Crystal record: ScRu2As2 (I4/mmm)

ScRu2As2 was built from ScRu2P2 (I4/mmm) by replacing P by As.

Structure relaxed by r2SCAN in the program VASP. Also run on that structure: RPA@r2SCAN (VASP). Relaxed separately: PBEsol (VASP) and the machine-learned potential PET-MAD-S 1.6.

Computing times, on virtual CPUs of a shared Intel Xeon server
Method | k-points | One run
r2SCAN (VASP) | 11×11×11 | not given
r2SCAN (GPAW) | 11×11×11 | 2.5 min on 8 CPUs
PBEsol (VASP) | 11×11×11 | not given
OFR2 (VASP) | 11×11×11 | not given
RPA@r2SCAN (VASP) | n/a | not given
PET-MAD-S 1.6 | n/a | under 1 s on 1 CPU
One run is the wall time to compute the 5-atom cell from scratch, at fixed geometry with those k-points, plus any analysis of its bands, orbitals and charges, which differs between methods. The RPA's time for a cell covers about twenty starts of its program, on the primitive cell and several k-meshes, which count as one run.

The RPA's numerical error is about 5 meV per atom in a crystal with a clear gap and 15 in one without, or at times three times that, so it doesn't resolve smaller differences. The density of states is a broadened average over interpolated bands, and can be 20% or more from the value at the Fermi level itself.

Property | Method and value
Formation energy (eV/atom) | r2SCAN gives −0.638, PBEsol gives −0.574, RPA@r2SCAN gives −0.569, PET-MAD-S 1.6 gives −0.677
Volume per atom (Å³) | r2SCAN gives 16.71, PBEsol gives 16.47, PET-MAD-S 1.6 gives 16.70
Bulk modulus (GPa) | PET-MAD-S 1.6 gives 144
Density of states at E_F (states/eV per atom) | r2SCAN gives 0.41, PBEsol gives 0.45

It has no band gap in r2SCAN, and the states at the Fermi level are mainly Ru d and Sc d.

At 0 K, PET-MAD-S 1.6 finds no imaginary vibration in a supercell of 40 atoms.

The crystal is tetragonal (I4/mmm). Its primitive cell in extended XYZ format, in Å:
5
Lattice="-4.1287 0 0 0 4.1287 0 2.0644 -2.0644 -4.9011" pbc="T T T"
As -2.064 2.064 -1.227
As 0 0 -3.674
Sc 0 0 0
Ru -2.064 0 -2.451
Ru 0 2.064 -2.451